Relaxed structures: CoCuSi2

Films of CoCuSi2 with (010) faces were cut to different thicknesses. Each has the bulk's composition, and bare surfaces. Indices refer to the conventional cell of the ordered crystal (Pmn21). The in-plane lattice was held at the bulk's, and all atoms relaxed.

CoCuSi2 (Pmn21), relaxed in PBE (VASP):
{"group": "Pmn2_1", "cell": {"a": 3.411, "b": 5.185, "c": 5.681}, "sites": [["Co", "2a", 0, 0.2553, 0.6893], ["Cu", "2a", 0, 0.7671, 0.8162], ["Si", "2a", 0, 0.4364, 0.0811], ["Si", "2a", 0, 0.9162, 0.4134]]}

The (010) surface of CoCuSi2 (Pmn21), 5.2 Å film, relaxed in PBE (VASP):
8
Lattice="5.6789 0 0 0 3.413 0 0 0 17.336" pbc="T T F"
Si 0.623 1.707 6.661
Cu 3.796 1.707 7.202
Co 1.787 0 7.566
Si 5.152 0 8.176
Si 2.312 1.707 9.16
Co 4.627 1.707 9.769
Cu 0.957 0 10.134
Si 3.462 0 10.675

The (010) surface of CoCuSi2 (Pmn21), 10.4 Å film, relaxed in PBE (VASP):
16
Lattice="5.6789 0 0 0 3.413 0 0 0 22.5463" pbc="T T F"
Si 0.56 1.707 6.674
Cu 3.861 1.707 7.146
Co 1.727 0 7.558
Si 5.109 0 8.252
Si 2.476 1.707 9
Cu 1.023 0 10.033
Co 4.616 1.707 9.983
Si 3.343 0 10.838
Si 0.504 1.707 11.709
Cu 3.863 1.707 12.513
Co 1.777 0 12.564
Si 5.315 0 13.546
Si 2.269 1.707 14.294
Co 4.567 1.707 14.989
Cu 1.022 0 15.4
Si 3.399 0 15.872

The (010) surface of CoCuSi2 (Pmn21), 15.6 Å film, relaxed in PBE (VASP):
24
Lattice="5.6789 0 0 0 3.413 0 0 0 27.7566" pbc="T T F"
Si 0.53 1.707 6.674
Cu 3.839 1.707 7.128
Co 1.699 0 7.556
Si 5.085 0 8.25
Si 2.464 1.707 8.987
Cu 1.017 0 10.032
Co 4.609 1.707 9.98
Si 3.331 0 10.827
Si 0.527 1.707 11.695
Cu 3.912 1.707 12.492
Co 1.803 0 12.602
Si 5.258 0 13.538
Si 2.418 1.707 14.218
Co 4.642 1.707 15.155
Cu 1.073 0 15.265
Si 3.366 0 16.061
Si 0.492 1.707 16.929
Cu 3.856 1.707 17.725
Co 1.769 0 17.777
Si 5.304 0 18.769
Si 2.245 1.707 19.507
Co 4.538 1.707 20.201
Cu 1 0 20.629
Si 3.369 0 21.082
